HoDy4V2B6 (R-3m)

The starting structure is that of Dy5Co2B6 (R-3m), with the Dy on one of its sites replaced by Ho, and Co replaced by V.

VASP relaxed the atoms and the lattice in PBE, with PBE PAW potentials (B, V_pv, Dy_3, Ho_3), a 520 eV cutoff, Gaussian smearing of 0.1 eV and 6×6×6 k-points along the computed cell's own vectors. The spins are collinear and spin–orbit coupling is left out, so no moment has an orbital part. An atom's moment is the part within a sphere round it, so the atoms' moments needn't add up to the cell's. In a test, a search of spin orders like the one below ended with antiparallel spins for three in four known antiferromagnets, and with parallel ones for seven in eight ferromagnets.

Computing times, on virtual CPUs of a shared Intel Xeon server
Method | k-points | Work | Runs | Total CPU time
PBE (VASP) | 6×6×6 | 1 cell of 13 atoms, relaxed | 8 | 7.2 h
A total includes any relaxation, mostly from another method's geometry, and further runs for band edges, spin states, other properties or references, whose cells and meshes can differ.

The 4f electrons of Dy are frozen in the core, as in Dy³⁺, so no computed moment includes theirs. By Hund's rules the free ion has 10 μB, from spin and orbit together, and a crystal's field can lower that. The 4f electrons of Ho are frozen in the core, as in Ho³⁺, so no computed moment includes theirs. By Hund's rules the free ion has 10 μB, from spin and orbit together, and a crystal's field can lower that. The PBE formation energy is against the pure elements, each relaxed by the same method, and has no fitted corrections. In a test on known compounds, such values lay typically 0.05 eV per atom from measured enthalpies, and over 0.18 in one case of ten. It doesn't show whether the crystal is stable against other compounds.

The crystal is trigonal, R-3m (No. 166, hexagonal axes), with a = 5.469 Å, c = 24.044 Å. These and the sites are of the conventional cell, and the computed one has 13 atoms.

Element | Site | Position | Spin moment in PBE, without the 4f electrons of Dy and Ho (μB)
B | 18g | 0, 0.3352, 1/2 | 0.00
V | 6c | 0, 0, 0.1121 | 0.19
Dy | 6c | 0, 0, 0.2484 | 0.01
Dy | 6c | 0, 0, 0.4179 | 0.02
Ho | 3a | 0, 0, 0 | 0.16

Net spin moment of the 13-atom cell, without the 4f electrons of Dy and Ho: PBE gives 0.74 μB
Formation energy: PBE gives −0.410 eV/atom
Volume: PBE gives 15.97 Å³ per atom

In PBE the state given has parallel spins, and no gap or one of under 0.1 eV. Its spins started with sizes of 2.5 μB on V. The crystal was first relaxed from a start with parallel spins, and two other patterns of signs were then tried at that geometry. The first state is the one given. The nearest other had no atom with a moment of 0.1 μB or more, with a net moment of 0.00 μB for this cell, and lay 2 meV per atom of V above it. So small a difference leaves the true order open. The relaxation kept the symmetry of the atoms and their starting spins. Any distortions of under 0.02 Å were then averaged out.